Relaxed structures: TiCoSi

A uniaxial stress strained TiCoSi along [11-20]. Positive strain is tensile. The atoms and the rest of the lattice relaxed, so that the only stress is the imposed one.

TiCoSi (P-62m), relaxed in OFR2 (VASP):
{"group": "P-62m", "cell": {"a": 5.953, "c": 3.692}, "sites": [["Co", "3g", 0, 0.7576, 0.5], ["Si", "1a", 0, 0, 0], ["Si", "2d", "1/3", "2/3", 0.5], ["Ti", "3f", 0, 0.4357, 0]]}

TiCoSi (P-62m), relaxed in LDA (CP2K):
{"group": "P-62m", "cell": {"a": 5.914, "c": 3.638}, "sites": [["Co", "3g", 0, 0.758, 0.5], ["Si", "1a", 0, 0, 0], ["Si", "2d", "1/3", "2/3", 0.5], ["Ti", "3f", 0, 0.4335, 0]]}

TiCoSi (P-62m), -1.2% uniaxial strain along [11-20], relaxed in r2SCAN (our DFT code):
{"group": "Amm2", "cell": {"a": 3.721, "b": 10.365, "c": 5.899}, "sites": [["Co", "2b", 0.5, 0, 0.7567], ["Co", "4e", 0.5, 0.1211, 0.1198], ["Si", "2a", 0, 0, 0.9993], ["Si", "4e", 0.5, 0.1667, 0.4999], ["Ti", "2a", 0, 0, 0.4391], ["Ti", "4d", 0, 0.2185, 0.7828]]}

TiCoSi (P-62m), -1.2% uniaxial strain along [11-20], relaxed in PBEsol (our DFT code):
{"group": "Amm2", "cell": {"a": 3.7, "b": 10.337, "c": 5.883}, "sites": [["Co", "2b", 0.5, 0, 0.7568], ["Co", "4e", 0.5, 0.121, 0.1197], ["Si", "2a", 0, 0, 0.9994], ["Si", "4e", 0.5, 0.1667, 0.4999], ["Ti", "2a", 0, 0, 0.4382], ["Ti", "4d", 0, 0.218, 0.7832]]}

TiCoSi (P-62m), -1.2% uniaxial strain along [11-20], relaxed in OFR2 (VASP):
{"group": "Amm2", "cell": {"a": 3.709, "b": 10.336, "c": 5.882}, "sites": [["Co", "2b", 0.5, 0, 0.7567], ["Co", "4e", 0.5, 0.1211, 0.1198], ["Si", "2a", 0, 0, 0.9995], ["Si", "4e", 0.5, 0.1667, 0.4999], ["Ti", "2a", 0, 0, 0.4391], ["Ti", "4d", 0, 0.2185, 0.7828]]}

TiCoSi (P-62m), -1.2% uniaxial strain along [11-20], relaxed in LDA (CP2K):
{"group": "Amm2", "cell": {"a": 3.657, "b": 10.264, "c": 5.843}, "sites": [["Co", "2b", 0.5, 0, 0.7569], ["Co", "4e", 0.5, 0.1209, 0.1197], ["Si", "2a", 0, 0, 0.9995], ["Si", "4e", 0.5, 0.1667, 0.4998], ["Ti", "2a", 0, 0, 0.4371], ["Ti", "4d", 0, 0.2175, 0.7838]]}

TiCoSi (P-62m), +1.2% uniaxial strain along [11-20], relaxed in r2SCAN (our DFT code):
{"group": "Amm2", "cell": {"a": 3.689, "b": 10.319, "c": 6.042}, "sites": [["Co", "2b", 0.5, 0, 0.2414], ["Co", "4e", 0.5, 0.1212, 0.8775], ["Si", "2a", 0, 0, 0.9994], ["Si", "4e", 0.5, 0.1667, 0.4998], ["Ti", "2a", 0, 0, 0.5675], ["Ti", "4d", 0, 0.2173, 0.2185]]}

TiCoSi (P-62m), +1.2% uniaxial strain along [11-20], relaxed in PBEsol (our DFT code):
{"group": "Amm2", "cell": {"a": 3.665, "b": 10.294, "c": 6.026}, "sites": [["Co", "2b", 0.5, 0, 0.2413], ["Co", "4e", 0.5, 0.1212, 0.8775], ["Si", "2a", 0, 0, 0.9994], ["Si", "4e", 0.5, 0.1666, 0.4998], ["Ti", "2a", 0, 0, 0.5687], ["Ti", "4d", 0, 0.2167, 0.2179]]}

TiCoSi (P-62m), +1.2% uniaxial strain along [11-20], relaxed in OFR2 (VASP):
{"group": "Amm2", "cell": {"a": 3.676, "b": 10.289, "c": 6.025}, "sites": [["Co", "2b", 0.5, 0, 0.2415], ["Co", "4e", 0.5, 0.1213, 0.8774], ["Si", "2a", 0, 0, 0.9995], ["Si", "4e", 0.5, 0.1666, 0.4998], ["Ti", "2a", 0, 0, 0.5677], ["Ti", "4d", 0, 0.2172, 0.2185]]}

TiCoSi (P-62m), +1.2% uniaxial strain along [11-20], relaxed in LDA (CP2K):
{"group": "Amm2", "cell": {"a": 3.62, "b": 10.225, "c": 5.985}, "sites": [["Co", "2b", 0.5, 0, 0.2411], ["Co", "4e", 0.5, 0.1212, 0.8776], ["Si", "2a", 0, 0, 0.9995], ["Si", "4e", 0.5, 0.1666, 0.4998], ["Ti", "2a", 0, 0, 0.5702], ["Ti", "4d", 0, 0.216, 0.2172]]}

TiCoSi (P-62m), +2.4% uniaxial strain along [11-20], relaxed in r2SCAN (our DFT code):
{"group": "Amm2", "cell": {"a": 3.673, "b": 10.298, "c": 6.114}, "sites": [["Co", "2b", 0.5, 0, 0.2406], ["Co", "4e", 0.5, 0.1213, 0.8762], ["Si", "2a", 0, 0, 0.9988], ["Si", "4e", 0.5, 0.1667, 0.4995], ["Ti", "2a", 0, 0, 0.5709], ["Ti", "4d", 0, 0.2166, 0.2192]]}

TiCoSi (P-62m), +2.4% uniaxial strain along [11-20], relaxed in PBEsol (our DFT code):
{"group": "Amm2", "cell": {"a": 3.646, "b": 10.277, "c": 6.098}, "sites": [["Co", "2b", 0.5, 0, 0.2406], ["Co", "4e", 0.5, 0.1213, 0.8762], ["Si", "2a", 0, 0, 0.9989], ["Si", "4e", 0.5, 0.1666, 0.4996], ["Ti", "2a", 0, 0, 0.5722], ["Ti", "4d", 0, 0.216, 0.2184]]}

TiCoSi (P-62m), +2.4% uniaxial strain along [11-20], relaxed in OFR2 (VASP):
{"group": "Amm2", "cell": {"a": 3.659, "b": 10.269, "c": 6.096}, "sites": [["Co", "2b", 0.5, 0, 0.2407], ["Co", "4e", 0.5, 0.1214, 0.8759], ["Si", "2a", 0, 0, 0.9989], ["Si", "4e", 0.5, 0.1666, 0.4995], ["Ti", "2a", 0, 0, 0.5712], ["Ti", "4d", 0, 0.2166, 0.2191]]}

TiCoSi (P-62m), +2.4% uniaxial strain along [11-20], relaxed in HSE06 (our DFT code):
{"group": "Amm2", "cell": {"a": 3.665, "b": 10.242, "c": 6.085}, "sites": [["Co", "2b", 0.5, 0, 0.2397], ["Co", "4e", 0.5, 0.1213, 0.8765], ["Si", "2a", 0, 0, 0.9983], ["Si", "4e", 0.5, 0.1667, 0.4998], ["Ti", "2a", 0, 0, 0.5705], ["Ti", "4d", 0, 0.2166, 0.2195]]}

TiCoSi (P-62m), +2.4% uniaxial strain along [11-20], relaxed in HISS (our DFT code):
{"group": "Amm2", "cell": {"a": 3.637, "b": 10.203, "c": 6.061}, "sites": [["Co", "2b", 0.5, 0, 0.2397], ["Co", "4e", 0.5, 0.1215, 0.8765], ["Si", "2a", 0, 0, 0.9978], ["Si", "4e", 0.5, 0.1668, 0.5], ["Ti", "2a", 0, 0, 0.5711], ["Ti", "4d", 0, 0.216, 0.2192]]}

TiCoSi (P-62m), +2.4% uniaxial strain along [11-20], relaxed in LDA (CP2K):
{"group": "Amm2", "cell": {"a": 3.6, "b": 10.211, "c": 6.056}, "sites": [["Co", "2b", 0.5, 0, 0.2404], ["Co", "4e", 0.5, 0.1213, 0.8763], ["Si", "2a", 0, 0, 0.999], ["Si", "4e", 0.5, 0.1666, 0.4995], ["Ti", "2a", 0, 0, 0.5739], ["Ti", "4d", 0, 0.2152, 0.2176]]}

TiCoSi (P-62m), +2.4% uniaxial strain along [11-20], other dimensions held, relaxed in r2SCAN (our DFT code):
{"group": "Amm2", "cell": {"a": 3.705, "b": 10.341, "c": 6.114}, "sites": [["Co", "2b", 0.5, 0, 0.2408], ["Co", "4e", 0.5, 0.1213, 0.8766], ["Si", "2a", 0, 0, 0.9989], ["Si", "4e", 0.5, 0.1667, 0.4996], ["Ti", "2a", 0, 0, 0.5692], ["Ti", "4d", 0, 0.2172, 0.2194]]}

TiCoSi (P-62m), +2.4% uniaxial strain along [11-20], other dimensions held, relaxed in PBEsol (our DFT code):
{"group": "Amm2", "cell": {"a": 3.682, "b": 10.314, "c": 6.098}, "sites": [["Co", "2b", 0.5, 0, 0.2406], ["Co", "4e", 0.5, 0.1212, 0.8766], ["Si", "2a", 0, 0, 0.999], ["Si", "4e", 0.5, 0.1666, 0.4996], ["Ti", "2a", 0, 0, 0.5703], ["Ti", "4d", 0, 0.2167, 0.2188]]}

TiCoSi (P-62m), +2.4% uniaxial strain along [11-20], other dimensions held, relaxed in OFR2 (VASP):
{"group": "Amm2", "cell": {"a": 3.692, "b": 10.312, "c": 6.096}, "sites": [["Co", "2b", 0.5, 0, 0.2409], ["Co", "4e", 0.5, 0.1213, 0.8763], ["Si", "2a", 0, 0, 0.9991], ["Si", "4e", 0.5, 0.1666, 0.4996], ["Ti", "2a", 0, 0, 0.5694], ["Ti", "4d", 0, 0.2172, 0.2194]]}

TiCoSi (P-62m), +2.4% uniaxial strain along [11-20], other dimensions held, relaxed in LDA (CP2K):
{"group": "Amm2", "cell": {"a": 3.639, "b": 10.243, "c": 6.056}, "sites": [["Co", "2b", 0.5, 0, 0.2403], ["Co", "4e", 0.5, 0.1212, 0.8767], ["Si", "2a", 0, 0, 0.9992], ["Si", "4e", 0.5, 0.1666, 0.4995], ["Ti", "2a", 0, 0, 0.5718], ["Ti", "4d", 0, 0.216, 0.2181]]}
